Relaxed structures: PtSbSe

In PtSbSe, one Sb atom in 16 was replaced by In or Bi. All runs used one cell of 48 atoms, in which the atoms and the lattice relaxed.

PtSbSe (P213), relaxed in r2SCAN:
{"group": "P2_13", "cell": {"a": 6.391}, "sites": [["Pt", "4a", 0.2497, 0.2497, 0.2497], ["Sb", "4a", 0.1269, 0.8731, 0.3731], ["Se", "4a", 0.1315, 0.3685, 0.6315]]}

PtSbSe (P213), relaxed in HSE06:
{"group": "P2_13", "cell": {"a": 6.353}, "sites": [["Pt", "4a", 0.2478, 0.7478, 0.7522], ["Sb", "4a", 0.1254, 0.8746, 0.3746], ["Se", "4a", 0.1324, 0.3676, 0.6324]]}

In substituting for Sb in PtSbSe (P213), 1 in 16, relaxed in r2SCAN:
{"group": "R3", "cell": {"a": 18.049, "c": 11.063}, "sites": [["In", "3a", 0, 0, 0.1238], ["Pt", "3a", 0, 0, 0.4979], ["Pt", "9b", 0.0001, 0.4998, 0.5006], ["Pt", "9b", 0.0009, 0.2499, 0.4987], ["Pt", "9b", 0.001, 0.7503, 0.4998], ["Pt", "9b", 0.0843, 0.9146, 0.1686], ["Pt", "9b", 0.1654, 0.0826, 0.8337], ["Sb", "9b", 0.0015, 0.1252, 0.6252], ["Sb", "9b", 0.0022, 0.626, 0.6264], ["Sb", "9b", 0.041, 0.2082, 0.9609], ["Sb", "9b", 0.1673, 0.8326, 0.4567], ["Sb", "9b", 0.1683, 0.4599, 0.9575], ["Se", "3a", 0, 0, 0.8769], ["Se", "9b", 0.0437, 0.3373, 0.7052], ["Se", "9b", 0.0444, 0.8376, 0.7067], ["Se", "9b", 0.1265, 0.1231, 0.3693], ["Se", "9b", 0.1637, 0.7052, 0.7086], ["Se", "9b", 0.1682, 0.8307, 0.2161]]}

In substituting for Sb in PtSbSe (P213), 1 in 16, relaxed in PBEsol:
{"group": "R3", "cell": {"a": 17.887, "c": 10.962}, "sites": [["In", "3a", 0, 0, 0.126], ["Pt", "3a", 0, 0, 0.4947], ["Pt", "9b", 0, 0.4997, 0.4967], ["Pt", "9b", 0.0823, 0.415, 0.1667], ["Pt", "9b", 0.0831, 0.9122, 0.1698], ["Pt", "9b", 0.0856, 0.6671, 0.1674], ["Pt", "9b", 0.1647, 0.0843, 0.8348], ["Sb", "9b", 0.0002, 0.6251, 0.6251], ["Sb", "9b", 0.0422, 0.207, 0.9596], ["Sb", "9b", 0.125, 0.0007, 0.6244], ["Sb", "9b", 0.1663, 0.4589, 0.9566], ["Sb", "9b", 0.1671, 0.3343, 0.4599], ["Se", "3a", 0, 0, 0.8767], ["Se", "9b", 0.0435, 0.3371, 0.7056], ["Se", "9b", 0.0442, 0.8372, 0.7068], ["Se", "9b", 0.1264, 0.1233, 0.3702], ["Se", "9b", 0.1642, 0.7057, 0.7084], ["Se", "9b", 0.1681, 0.8311, 0.2155]]}

In substituting for Sb in PtSbSe (P213), 1 in 16, relaxed in HSE06:
{"group": "R3", "cell": {"a": 17.94, "c": 11.004}, "sites": [["In", "3a", 0, 0, 0.1243], ["Pt", "3a", 0, 0, 0.4956], ["Pt", "9b", 0, 0.2505, 0.499], ["Pt", "9b", 0.0001, 0.4997, 0.4983], ["Pt", "9b", 0.0003, 0.7512, 0.5007], ["Pt", "9b", 0.0838, 0.9131, 0.1695], ["Pt", "9b", 0.1649, 0.0836, 0.8345], ["Sb", "9b", 0.0004, 0.1246, 0.6249], ["Sb", "9b", 0.0012, 0.6255, 0.6261], ["Sb", "9b", 0.0414, 0.2078, 0.9603], ["Sb", "9b", 0.1672, 0.8327, 0.4584], ["Sb", "9b", 0.1676, 0.4595, 0.957], ["Se", "3a", 0, 0, 0.8768], ["Se", "9b", 0.0438, 0.3378, 0.7042], ["Se", "9b", 0.0448, 0.8383, 0.7066], ["Se", "9b", 0.1268, 0.1228, 0.3689], ["Se", "9b", 0.163, 0.7049, 0.7085], ["Se", "9b", 0.1681, 0.8307, 0.2174]]}

Bi substituting for Sb in PtSbSe (P213), 1 in 16, relaxed in r2SCAN:
{"group": "R3", "cell": {"a": 18.118, "c": 11.056}, "sites": [["Bi", "3a", 0, 0, 0.1261], ["Pt", "3a", 0, 0, 0.4994], ["Pt", "9b", 0.0009, 0.7505, 0.4999], ["Pt", "9b", 0.0009, 0.2499, 0.4994], ["Pt", "9b", 0.0863, 0.1728, 0.1678], ["Pt", "9b", 0.1666, 0.0828, 0.8337], ["Pt", "9b", 0.1667, 0.3335, 0.8335], ["Sb", "9b", 0.0013, 0.6258, 0.6255], ["Sb", "9b", 0.0016, 0.1255, 0.6254], ["Sb", "9b", 0.0414, 0.2097, 0.9593], ["Sb", "9b", 0.1671, 0.8328, 0.4569], ["Sb", "9b", 0.1676, 0.459, 0.9584], ["Se", "3a", 0, 0, 0.8755], ["Se", "9b", 0.0435, 0.3374, 0.7056], ["Se", "9b", 0.044, 0.8378, 0.7066], ["Se", "9b", 0.1272, 0.1232, 0.3713], ["Se", "9b", 0.1619, 0.7054, 0.7072], ["Se", "9b", 0.1685, 0.831, 0.2158]]}

Bi substituting for Sb in PtSbSe (P213), 1 in 16, relaxed in PBEsol:
{"group": "R3", "cell": {"a": 17.954, "c": 10.951}, "sites": [["Bi", "3a", 0, 0, 0.8709], ["Pt", "3a", 0, 0, 0.5045], ["Pt", "9b", 0.0001, 0.5, 0.5039], ["Pt", "9b", 0.0005, 0.2516, 0.4992], ["Pt", "9b", 0.0005, 0.7523, 0.4989], ["Pt", "9b", 0.0812, 0.9157, 0.165], ["Pt", "9b", 0.1739, 0.0889, 0.8309], ["Sb", "9b", 0.0007, 0.125, 0.3756], ["Sb", "9b", 0.0007, 0.5004, 0.8728], ["Sb", "9b", 0.001, 0.6257, 0.3758], ["Sb", "9b", 0.0409, 0.2087, 0.7095], ["Sb", "9b", 0.1673, 0.4581, 0.7087], ["Se", "3a", 0, 0, 0.1249], ["Se", "9b", 0.0035, 0.8765, 0.6282], ["Se", "9b", 0.0037, 0.3767, 0.6273], ["Se", "9b", 0.0038, 0.502, 0.1179], ["Se", "9b", 0.039, 0.8289, 0.9596], ["Se", "9b", 0.1708, 0.7104, 0.9599]]}

Bi substituting for Sb in PtSbSe (P213), 1 in 16, relaxed in HSE06:
{"group": "R3", "cell": {"a": 18.014, "c": 10.99}, "sites": [["Bi", "3a", 0, 0, 0.1277], ["Pt", "3a", 0, 0, 0.497], ["Pt", "9b", 0.0002, 0.2507, 0.5], ["Pt", "9b", 0.0003, 0.7515, 0.5006], ["Pt", "9b", 0.0856, 0.9119, 0.1685], ["Pt", "9b", 0.1659, 0.0836, 0.8347], ["Pt", "9b", 0.1667, 0.3335, 0.8311], ["Sb", "9b", 0.0001, 0.6253, 0.625], ["Sb", "9b", 0.0006, 0.1249, 0.6251], ["Sb", "9b", 0.042, 0.2094, 0.9588], ["Sb", "9b", 0.1668, 0.4587, 0.9577], ["Sb", "9b", 0.1672, 0.8328, 0.4585], ["Se", "3a", 0, 0, 0.8761], ["Se", "9b", 0.0437, 0.3379, 0.7051], ["Se", "9b", 0.0443, 0.8385, 0.7065], ["Se", "9b", 0.1274, 0.1229, 0.3707], ["Se", "9b", 0.1611, 0.7051, 0.707], ["Se", "9b", 0.1688, 0.8308, 0.217]]}
